Relaxed structures: SrCd

In SrCd, every Cd atom was replaced by Li, Mg or Hg. Each began in the structure of SrCd, and the atoms and the lattice relaxed within its symmetry.

SrLi (Pm-3m), relaxed in PBEsol (GPAW):
{"group": "Pm-3m", "cell": {"a": 4.195}, "sites": [["Li", "1a", 0, 0, 0], ["Sr", "1b", 0.5, 0.5, 0.5]]}

SrLi (Pm-3m), relaxed in PBE+D3(BJ) (VASP):
{"group": "Pm-3m", "cell": {"a": 4.16}, "sites": [["Li", "1a", 0, 0, 0], ["Sr", "1b", 0.5, 0.5, 0.5]]}

SrLi (Pm-3m), relaxed in PBE (CP2K):
{"group": "Pm-3m", "cell": {"a": 4.238}, "sites": [["Li", "1a", 0, 0, 0], ["Sr", "1b", 0.5, 0.5, 0.5]]}

SrMg (Pm-3m), relaxed in PBE+D3(BJ) (VASP):
{"group": "Pm-3m", "cell": {"a": 4.117}, "sites": [["Mg", "1a", 0, 0, 0], ["Sr", "1b", 0.5, 0.5, 0.5]]}

SrMg (Pm-3m), relaxed in PBE (CP2K):
{"group": "Pm-3m", "cell": {"a": 4.2}, "sites": [["Mg", "1a", 0, 0, 0], ["Sr", "1b", 0.5, 0.5, 0.5]]}

SrHg (Pm-3m), relaxed in PBEsol (GPAW) (doubtful):
{"group": "Pm-3m", "cell": {"a": 3.935}, "sites": [["Hg", "1a", 0, 0, 0], ["Sr", "1b", 0.5, 0.5, 0.5]]}

SrHg (Pm-3m), relaxed in PBE+D3(BJ) (VASP):
{"group": "Pm-3m", "cell": {"a": 3.944}, "sites": [["Hg", "1a", 0, 0, 0], ["Sr", "1b", 0.5, 0.5, 0.5]]}

SrHg (Pm-3m), relaxed in PBE (CP2K):
{"group": "Pm-3m", "cell": {"a": 4.027}, "sites": [["Hg", "1a", 0, 0, 0], ["Sr", "1b", 0.5, 0.5, 0.5]]}

SrMg (Pm-3m), held on the lattice of SrCd, relaxed in PBEsol (GPAW):
{"group": "Pm-3m", "cell": {"a": 3.979}, "sites": [["Mg", "1a", 0, 0, 0], ["Sr", "1b", 0.5, 0.5, 0.5]]}

SrMg (Pm-3m), held on the lattice of SrCd, relaxed in PBE+D3(BJ) (VASP):
{"group": "Pm-3m", "cell": {"a": 3.999}, "sites": [["Mg", "1a", 0, 0, 0], ["Sr", "1b", 0.5, 0.5, 0.5]]}

SrMg (Pm-3m), held on the lattice of SrCd, relaxed in PBE (CP2K):
{"group": "Pm-3m", "cell": {"a": 4.076}, "sites": [["Mg", "1a", 0, 0, 0], ["Sr", "1b", 0.5, 0.5, 0.5]]}
